Magnetic moments of LiMnF5 (C2/c)

The starting structure is Materials Project mp-1176620.

Method
VASP relaxed the atoms and the lattice in PBE+U, with PBE PAW potentials (Li_sv, F, Mn_pv), a 520 eV cutoff, Gaussian smearing of 0.05 eV, U = 3.9 eV on Mn d and 4×3×4 k-points along the computed cell's own vectors. r2SCAN was run once at that geometry, with no U, from the same starting spins. The spins are collinear and spin–orbit coupling is left out, so no moment has an orbital part. An atom's moment is the part within a sphere round it, so the atoms' moments needn't add up to the cell's. In a test, such moments on V to Ni lay typically 0.2 to 0.4 μB from measured ordered moments. In a test, a search of spin orders like the one below ended with antiparallel spins for three in four known antiferromagnets, and with parallel ones for seven in eight ferromagnets.

Computing times, on virtual CPUs of a shared Intel Xeon server
Method | k-points | Work | Runs | Total CPU time
PBE+U (VASP) | 4×3×4 | 1 cell of 28 atoms, relaxed | 7 | 6.7 h
r2SCAN (VASP) | 4×3×4 | 1 cell of 28 atoms, fixed geometry | 1 | 3.3 h
A total includes any relaxation, mostly from another method's geometry, and further runs for band edges, spin states, other properties or references, whose cells and meshes can differ.

The atoms moved far, or the cell changed much in shape, as it relaxed. So its bonds may not be those of the starting structure. The PBE+U formation energy is against the pure elements, each relaxed by the same method but with no U on Mn. It includes the fitted corrections of Wang et al. (2021) that the Materials Project uses: −0.462 eV for each F and −1.668 eV for each Mn. In a test on known compounds, such values lay typically 0.05 eV per atom from measured enthalpies, and over 0.18 in one case of ten. It doesn't show whether the crystal is stable against other compounds.

Structure
The crystal is monoclinic, C2/c (No. 15), with a = 7.656 Å, b = 7.929 Å, c = 7.330 Å, β = 120.1°. These and the sites are of the conventional cell, and the computed one has 28 atoms.

Element | Site | Position | Spin moment in PBE+U (μB) | Spin moment in r2SCAN (μB)
Li | 4e | 0, 0.1228, 1/4 | 0.00 | 0.00
F | 8f | 0.0260, 0.2788, 0.4556 | 0.02 | 0.05
F | 8f | 0.2731, 0.4804, 0.1496 | 0.01 | 0.04
F | 4e | 0, 0.5683, 1/4 | −0.04 | −0.01
Mn | 4b | 0, 1/2, 0 | 2.92 | 2.77

Results
Net spin moment of the 28-atom cell: PBE+U gives 12.00 μB, r2SCAN gives 12.00 μB
Formation energy: PBE+U gives −2.719 eV/atom
Volume: PBE+U gives 13.76 Å³ per atom

In PBE+U the state given has parallel spins, and a gap at the computed k-points. Its spins started with sizes of 5 μB on Mn. The crystal was first relaxed from a start with parallel spins, and two other patterns of signs were then tried at that geometry. The first state is the one given. The nearest other had antiparallel spins that cancel, and lay within 1 meV per atom of Mn of it, above or below. So small a difference leaves the true order open. The relaxation kept the symmetry of the atoms and their starting spins. Any distortions of under 0.02 Å were then averaged out. The crystal started in the space group P21/c and ended in C2/c.